Relaxed structures: Hg2In

Films of Hg2In with (100) faces were cut to different thicknesses. Each has the bulk's composition, and bare surfaces. The in-plane lattice was held at the bulk's, and all atoms relaxed.

The (100) surface of Hg2In (I4/mmm), 3.7 Å film, relaxed in PBEsol (Quantum ESPRESSO):
6
Lattice="10.6962 0 0 0 3.6724 0 0 0 14.831" pbc="T T F"
Hg 2.146 1.836 6.27
Hg 8.55 1.836 6.27
In 5.348 1.836 7.158
In 0 0 7.673
Hg 3.202 0 8.561
Hg 7.494 0 8.561

The (100) surface of Hg2In (I4/mmm), 5.5 Å film, relaxed in PBEsol (Quantum ESPRESSO):
9
Lattice="10.6962 0 0 0 3.6724 0 0 0 16.6619" pbc="T T F"
In 5.348 1.836 6.325
Hg 1.924 1.836 6.619
Hg 8.772 1.836 6.619
In 0 0 8.331
Hg 3.747 0 8.331
Hg 6.949 0 8.331
Hg 1.924 1.836 10.043
Hg 8.772 1.836 10.043
In 5.348 1.836 10.337

The (100) surface of Hg2In (I4/mmm), 7.3 Å film, relaxed in PBEsol (Quantum ESPRESSO):
12
Lattice="10.6962 0 0 0 3.6724 0 0 0 18.4929" pbc="T T F"
Hg 2.354 1.836 6.552
In 5.348 1.836 6.596
Hg 8.343 1.836 6.552
In 0 0 7.409
Hg 3.818 0 8.762
Hg 6.878 0 8.762
Hg 1.53 1.836 9.731
Hg 9.167 1.836 9.731
In 5.348 1.836 11.084
In 0 0 11.897
Hg 2.995 0 11.941
Hg 7.702 0 11.941

The (100) surface of Hg2In (I4/mmm), 9.2 Å film, relaxed in PBEsol (Quantum ESPRESSO):
15
Lattice="10.6962 0 0 0 3.6724 0 0 0 20.3239" pbc="T T F"
Hg 1.909 1.836 6.411
Hg 8.787 1.836 6.411
In 5.348 1.836 6.65
In 0 0 8.154
Hg 3.484 0 8.389
Hg 7.212 0 8.389
Hg 1.687 1.836 10.162
In 5.348 1.836 10.162
Hg 9.009 1.836 10.162
Hg 3.484 0 11.935
Hg 7.212 0 11.935
In 0 0 12.17
In 5.348 1.836 13.674
Hg 1.909 1.836 13.913
Hg 8.787 1.836 13.913
